Computed properties of Sn2SbNbO6 (P4/mmm)

Sn2SbNbO6 was derived from Sn2BiNbO6 (Pmmm; itself made from PbTiO3 by substitution) by replacing Bi by Ti, then replacing Ti by Sb.

Method
VASP relaxed the cell in PBE, with PBE PAW potentials (O, Nb_sv, Sn_d, Sb), a 520 eV cutoff, Gaussian smearing of 0.1 eV. A copy was also relaxed with the machine-learned potential SevenNet-0.

Computing times, on virtual CPUs of a shared server
Method | k-points | One run
PBE (VASP) | 9×9×4 | 3.2 min on 1 CPU
rSCAN (VASP) | 9×9×4 | 2.5 min on 4 CPUs
SevenNet-0 | n/a | under 1 s on 1 CPU
One run is the wall time to compute the 10-atom cell from scratch, at fixed geometry with those k-points, plus any analysis of its bands, orbitals and charges, which differs between methods.

A machine-learned potential finds that this structure, once disturbed, distorts and gains at least 250 meV per atom. The density of states is a broadened average over interpolated bands, and can be 20% or more from the value at the Fermi level itself.

Structure
data_Sn2SbNbO6
_symmetry_space_group_name_H-M 'P4/mmm'
_symmetry_Int_Tables_number 123
_cell_length_a 4.149
_cell_length_b 4.149
_cell_length_c 8.332
_cell_angle_alpha 90
_cell_angle_beta 90
_cell_angle_gamma 90
loop_
_atom_site_label
_atom_site_fract_x
_atom_site_fract_y
_atom_site_fract_z
O1 0.5 0.5 0.2637
O2 0 0.5 0
O3 0 0.5 0.5
Nb1 0.5 0.5 0.5
Sn1 0 0 0.2507
Sb1 0.5 0.5 0

Properties
Property | Method and value
Formation energy (eV/atom) | PBE gives −1.458
Volume per atom (Å³) | PBE gives 14.34, SevenNet-0 gives 14.48
Density of states at E_F (states/eV per atom) | PBE gives 0.22

It has no band gap in PBE, and the states at the Fermi level are mainly Nb d and Sn p.

Stability
At 0 K, SevenNet-0 finds it unstable, with imaginary vibration at the zone centre (down to 183i cm⁻¹).